Relaxed structures: Pt2Si

Shear strain was applied to Pt2Si between [110] and [001]. The strain is the decrease of the right angle between them, in hundredths of a radian. Only the atoms relaxed in the strained cells.

Pt2Si (I4/mmm), relaxed in optB88-vdW (SIESTA):
{"group": "I4/mmm", "cell": {"a": 3.977, "c": 6.117}, "sites": [["Pt", "4d", 0, 0.5, 0.25], ["Si", "2a", 0, 0, 0]]}

Pt2Si (I4/mmm), +1.8% shear strain between [110] and [001], relaxed in r2SCAN (our DFT code):
{"group": "C2/m", "cell": {"a": 5.575, "b": 5.575, "c": 4.046, "beta": 132.51}, "sites": [["Pt", "4h", 0, 0.2507, 0.5], ["Si", "2a", 0, 0, 0]]}

Pt2Si (I4/mmm), +1.8% shear strain between [110] and [001], relaxed in PBEsol (our DFT code):
{"group": "C2/m", "cell": {"a": 5.556, "b": 5.556, "c": 4.033, "beta": 132.5}, "sites": [["Pt", "4h", 0, 0.2508, 0.5], ["Si", "2a", 0, 0, 0]]}

Pt2Si (I4/mmm), +1.8% shear strain between [110] and [001], relaxed in r2SCAN+SOC (our DFT code):
{"group": "C2/m", "cell": {"a": 5.579, "b": 5.579, "c": 4.038, "beta": 132.66}, "sites": [["Pt", "4h", 0, 0.2508, 0.5], ["Si", "2a", 0, 0, 0]]}

Pt2Si (I4/mmm), +1.8% shear strain between [110] and [001], relaxed in HSE06 (our DFT code):
{"group": "C2/m", "cell": {"a": 5.559, "b": 5.559, "c": 4.036, "beta": 132.49}, "sites": [["Pt", "4h", 0, 0.2506, 0.5], ["Si", "2a", 0, 0, 0]]}

Pt2Si (I4/mmm), +1.8% shear strain between [110] and [001], relaxed in HISS (our DFT code):
{"group": "C2/m", "cell": {"a": 5.543, "b": 5.542, "c": 4.019, "beta": 132.55}, "sites": [["Pt", "4h", 0, 0.2506, 0.5], ["Si", "2a", 0, 0, 0]]}

Pt2Si (I4/mmm), +1.8% shear strain between [110] and [001], relaxed in optB88-vdW (SIESTA):
{"group": "C2/m", "cell": {"a": 5.625, "b": 5.625, "c": 4.117, "beta": 132.04}, "sites": [["Pt", "4h", 0, 0.2509, 0.5], ["Si", "2a", 0, 0, 0]]}

Pt2Si (I4/mmm), +3.6% shear strain between [110] and [001], relaxed in r2SCAN (our DFT code):
{"group": "C2/m", "cell": {"a": 5.576, "b": 5.575, "c": 4.009, "beta": 131.96}, "sites": [["Pt", "4h", 0, 0.2515, 0.5], ["Si", "2a", 0, 0, 0]]}

Pt2Si (I4/mmm), +3.6% shear strain between [110] and [001], relaxed in PBEsol (our DFT code):
{"group": "C2/m", "cell": {"a": 5.557, "b": 5.556, "c": 3.996, "beta": 131.95}, "sites": [["Pt", "4h", 0, 0.2516, 0.5], ["Si", "2a", 0, 0, 0]]}

Pt2Si (I4/mmm), +3.6% shear strain between [110] and [001], relaxed in r2SCAN+SOC (our DFT code):
{"group": "C2/m", "cell": {"a": 5.58, "b": 5.579, "c": 4.002, "beta": 132.11}, "sites": [["Pt", "4h", 0, 0.2515, 0.5], ["Si", "2a", 0, 0, 0]]}

Pt2Si (I4/mmm), +3.6% shear strain between [110] and [001], relaxed in HSE06 (our DFT code):
{"group": "C2/m", "cell": {"a": 5.56, "b": 5.559, "c": 3.999, "beta": 131.94}, "sites": [["Pt", "4h", 0, 0.2513, 0.5], ["Si", "2a", 0, 0, 0]]}

Pt2Si (I4/mmm), +3.6% shear strain between [110] and [001], relaxed in HISS (our DFT code):
{"group": "C2/m", "cell": {"a": 5.543, "b": 5.542, "c": 3.983, "beta": 132.0}, "sites": [["Pt", "4h", 0, 0.2512, 0.5], ["Si", "2a", 0, 0, 0]]}

Pt2Si (I4/mmm), +3.6% shear strain between [110] and [001], relaxed in optB88-vdW (SIESTA):
{"group": "C2/m", "cell": {"a": 5.626, "b": 5.625, "c": 4.08, "beta": 131.48}, "sites": [["Pt", "4h", 0, 0.2517, 0.5], ["Si", "2a", 0, 0, 0]]}

Pt2Si (I4/mmm), +5.4% shear strain between [110] and [001], relaxed in r2SCAN (our DFT code):
{"group": "C2/m", "cell": {"a": 5.577, "b": 5.575, "c": 3.972, "beta": 131.41}, "sites": [["Pt", "4h", 0, 0.2523, 0.5], ["Si", "2a", 0, 0, 0]]}

Pt2Si (I4/mmm), +5.4% shear strain between [110] and [001], relaxed in PBEsol (our DFT code):
{"group": "C2/m", "cell": {"a": 5.558, "b": 5.556, "c": 3.96, "beta": 131.4}, "sites": [["Pt", "4h", 0, 0.2524, 0.5], ["Si", "2a", 0, 0, 0]]}

Pt2Si (I4/mmm), +5.4% shear strain between [110] and [001], relaxed in LDA (VASP):
{"group": "C2/m", "cell": {"a": 5.538, "b": 5.536, "c": 3.947, "beta": 131.37}, "sites": [["Pt", "4h", 0, 0.2525, 0.5], ["Si", "2a", 0, 0, 0]]}

Pt2Si (I4/mmm), +5.4% shear strain between [110] and [001], relaxed in r2SCAN+SOC (our DFT code):
{"group": "C2/m", "cell": {"a": 5.581, "b": 5.579, "c": 3.965, "beta": 131.56}, "sites": [["Pt", "4h", 0, 0.2523, 0.5], ["Si", "2a", 0, 0, 0]]}

Pt2Si (I4/mmm), +5.4% shear strain between [110] and [001], relaxed in HSE06 (our DFT code):
{"group": "C2/m", "cell": {"a": 5.561, "b": 5.559, "c": 3.962, "beta": 131.39}, "sites": [["Pt", "4h", 0, 0.252, 0.5], ["Si", "2a", 0, 0, 0]]}

Pt2Si (I4/mmm), +5.4% shear strain between [110] and [001], relaxed in HISS (our DFT code):
{"group": "C2/m", "cell": {"a": 5.544, "b": 5.542, "c": 3.946, "beta": 131.45}, "sites": [["Pt", "4h", 0, 0.2518, 0.5], ["Si", "2a", 0, 0, 0]]}

Pt2Si (I4/mmm), +5.4% shear strain between [110] and [001], relaxed in optB88-vdW (SIESTA):
{"group": "C2/m", "cell": {"a": 5.627, "b": 5.625, "c": 4.043, "beta": 130.92}, "sites": [["Pt", "4h", 0, 0.2526, 0.5], ["Si", "2a", 0, 0, 0]]}
